Relaxed structures: ScGaN2

Films of ScGaN2 with (11-20) faces were cut to different thicknesses. Each has the bulk's composition, and bare surfaces. The in-plane lattice was held at the bulk's, and all atoms relaxed.

The (11-20) surface of ScGaN2 (P3m1), 5.0 Å film, relaxed in PBEsol (Quantum ESPRESSO):
12
Lattice="5.2209 0 0 0 5.8172 0 0 0 16.3586" pbc="T T F"
Sc 0.067 4.807 6.445
N 0.681 2.899 6.468
N 3.279 4.792 6.602
Ga 2.498 3.106 6.786
Sc 0.069 1.922 8.179
N 3.154 1.883 8.179
N 0.664 5.742 8.179
Ga 2.641 5.782 8.179
Ga 2.498 3.106 9.572
N 3.279 4.792 9.757
N 0.681 2.899 9.891
Sc 0.067 4.807 9.914

The (11-20) surface of ScGaN2 (P3m1), 6.7 Å film, relaxed in PBEsol (Quantum ESPRESSO):
16
Lattice="5.2209 0 0 0 5.8172 0 0 0 18.038" pbc="T T F"
Sc 0.071 4.816 6.402
N 0.688 2.923 6.491
N 3.299 4.777 6.646
Ga 2.491 3.114 6.898
N 0.664 5.766 8.102
Ga 2.621 5.809 8.122
Sc 0.063 1.923 8.16
N 3.155 1.898 8.22
N 3.155 4.806 9.818
N 0.664 2.857 9.936
Ga 2.621 2.901 9.916
Sc 0.063 4.832 9.878
Ga 2.491 0.205 11.14
N 3.299 1.868 11.392
N 0.688 0.014 11.547
Sc 0.071 1.907 11.636

The (11-20) surface of ScGaN2 (P3m1), 8.4 Å film, relaxed in PBEsol (Quantum ESPRESSO):
20
Lattice="5.2209 0 0 0 5.8172 0 0 0 19.7173" pbc="T T F"
N 0.705 2.931 6.443
Sc 0.073 4.827 6.398
N 3.316 4.783 6.692
Ga 2.496 3.124 6.892
Sc 0.059 1.929 8.106
N 0.663 5.775 8.103
N 3.155 1.898 8.229
Ga 2.62 5.8 8.195
N 0.646 2.863 9.859
Ga 2.602 2.901 9.859
Sc 0.068 4.833 9.859
N 3.14 4.832 9.859
N 3.155 1.898 11.488
Ga 2.62 5.8 11.522
Sc 0.059 1.929 11.612
N 0.663 5.775 11.615
Ga 2.496 3.124 12.826
N 3.316 4.783 13.025
N 0.705 2.931 13.274
Sc 0.073 4.827 13.32

The (11-20) surface of ScGaN2 (P3m1), 10.1 Å film, relaxed in PBEsol (Quantum ESPRESSO):
24
Lattice="5.2209 0 0 0 5.8172 0 0 0 21.3966" pbc="T T F"
N 0.717 2.94 6.444
Sc 0.082 4.831 6.382
N 3.335 4.779 6.719
Ga 2.502 3.126 6.921
Sc 0.059 1.936 8.1
N 0.678 5.788 8.075
Ga 2.625 5.812 8.2
N 3.158 1.904 8.258
Sc 0.057 4.832 9.81
N 0.637 2.869 9.855
Ga 2.591 2.895 9.918
N 3.139 4.826 9.874
N 3.139 1.917 11.522
N 0.637 5.778 11.541
Ga 2.591 5.803 11.478
Sc 0.057 1.923 11.587
N 3.158 4.812 13.138
Ga 2.625 2.903 13.196
N 0.678 2.88 13.322
Sc 0.059 4.844 13.297
Ga 2.502 0.218 14.475
N 3.335 1.871 14.678
N 0.717 0.031 14.953
Sc 0.082 1.922 15.015
